Relaxed structures: Ti4AlN3

The amount of Au in Ti4AlN3 was varied, by putting it in place of one Al atom in cells of 48 and 32 atoms. In each cell the atoms and the lattice relaxed.

Au substituting for Al in Ti4AlN3 (P63/mmc), 16.7% Au, relaxed in r2SCAN (VASP):
{"group": "P-62m", "cell": {"a": 5.177, "c": 23.442}, "sites": [["Al", "2d", "1/3", "2/3", 0.5], ["Al", "3f", 0, 0.6671, 0], ["Au", "1b", 0, 0, 0.5], ["N", "2e", 0, 0, 0.1442], ["N", "4h", "1/3", "2/3", 0.1445], ["N", "6i", 0, 0.333, 0.2492], ["N", "6i", 0, 0.6661, 0.3549], ["Ti", "2e", 0, 0, 0.3039], ["Ti", "4h", "1/3", "2/3", 0.3027], ["Ti", "6i", 0, 0.3336, 0.095], ["Ti", "6i", 0, 0.3349, 0.4028], ["Ti", "6i", 0, 0.6673, 0.1958]]}

Au substituting for Al in Ti4AlN3 (P63/mmc), 16.7% Au, relaxed in PBEsol (Quantum ESPRESSO):
{"group": "P-62m", "cell": {"a": 5.14, "c": 23.27}, "sites": [["Al", "2c", "1/3", "2/3", 0], ["Al", "3g", 0, 0.333, 0.5], ["Au", "1a", 0, 0, 0], ["N", "2e", 0, 0, 0.3559], ["N", "4h", "1/3", "2/3", 0.3558], ["N", "6i", 0, 0.334, 0.1451], ["N", "6i", 0, 0.667, 0.2508], ["Ti", "2e", 0, 0, 0.1965], ["Ti", "4h", "1/3", "2/3", 0.1974], ["Ti", "6i", 0, 0.333, 0.3041], ["Ti", "6i", 0, 0.6658, 0.0977], ["Ti", "6i", 0, 0.6665, 0.4044]]}

Au substituting for Al in Ti4AlN3 (P63/mmc), 16.7% Au, relaxed in vdW-DF3-opt2 (Quantum ESPRESSO):
{"group": "P-62m", "cell": {"a": 5.168, "c": 23.361}, "sites": [["Al", "2c", "1/3", "2/3", 0], ["Al", "3g", 0, 0.333, 0.5], ["Au", "1a", 0, 0, 0], ["N", "2e", 0, 0, 0.356], ["N", "4h", "1/3", "2/3", 0.3559], ["N", "6i", 0, 0.3339, 0.145], ["N", "6i", 0, 0.667, 0.2509], ["Ti", "2e", 0, 0, 0.1964], ["Ti", "4h", "1/3", "2/3", 0.1973], ["Ti", "6i", 0, 0.333, 0.3043], ["Ti", "6i", 0, 0.6654, 0.0974], ["Ti", "6i", 0, 0.6664, 0.4048]]}

Au substituting for Al in Ti4AlN3 (P63/mmc), 25% Au, spin-polarized, relaxed in r2SCAN (VASP):
{"group": "P-6m2", "cell": {"a": 2.989, "c": 46.831}, "sites": [["Al", "1b", 0, 0, 0.5], ["Al", "2h", "1/3", "2/3", 0.2502], ["Au", "1a", 0, 0, 0], ["N", "2g", 0, 0, 0.1779], ["N", "2g", 0, 0, 0.3224], ["N", "2h", "1/3", "2/3", 0.0725], ["N", "2h", "1/3", "2/3", 0.4278], ["N", "2i", "2/3", "1/3", 0.1254], ["N", "2i", "2/3", "1/3", 0.3751], ["Ti", "2g", 0, 0, 0.0984], ["Ti", "2g", 0, 0, 0.4021], ["Ti", "2h", "1/3", "2/3", 0.1522], ["Ti", "2h", "1/3", "2/3", 0.3481], ["Ti", "2i", "2/3", "1/3", 0.0483], ["Ti", "2i", "2/3", "1/3", 0.2026], ["Ti", "2i", "2/3", "1/3", 0.2978], ["Ti", "2i", "2/3", "1/3", 0.4524]]}

Au substituting for Al in Ti4AlN3 (P63/mmc), 25% Au, spin-polarized, relaxed in PBEsol (Quantum ESPRESSO):
{"group": "P-6m2", "cell": {"a": 2.966, "c": 46.518}, "sites": [["Al", "1b", 0, 0, 0.5], ["Al", "2h", "1/3", "2/3", 0.2502], ["Au", "1a", 0, 0, 0], ["N", "2g", 0, 0, 0.1781], ["N", "2g", 0, 0, 0.3224], ["N", "2h", "1/3", "2/3", 0.0726], ["N", "2h", "1/3", "2/3", 0.4279], ["N", "2i", "2/3", "1/3", 0.1254], ["N", "2i", "2/3", "1/3", 0.3751], ["Ti", "2g", 0, 0, 0.0985], ["Ti", "2g", 0, 0, 0.402], ["Ti", "2h", "1/3", "2/3", 0.1522], ["Ti", "2h", "1/3", "2/3", 0.3482], ["Ti", "2i", "2/3", "1/3", 0.0486], ["Ti", "2i", "2/3", "1/3", 0.2023], ["Ti", "2i", "2/3", "1/3", 0.2981], ["Ti", "2i", "2/3", "1/3", 0.4521]]}
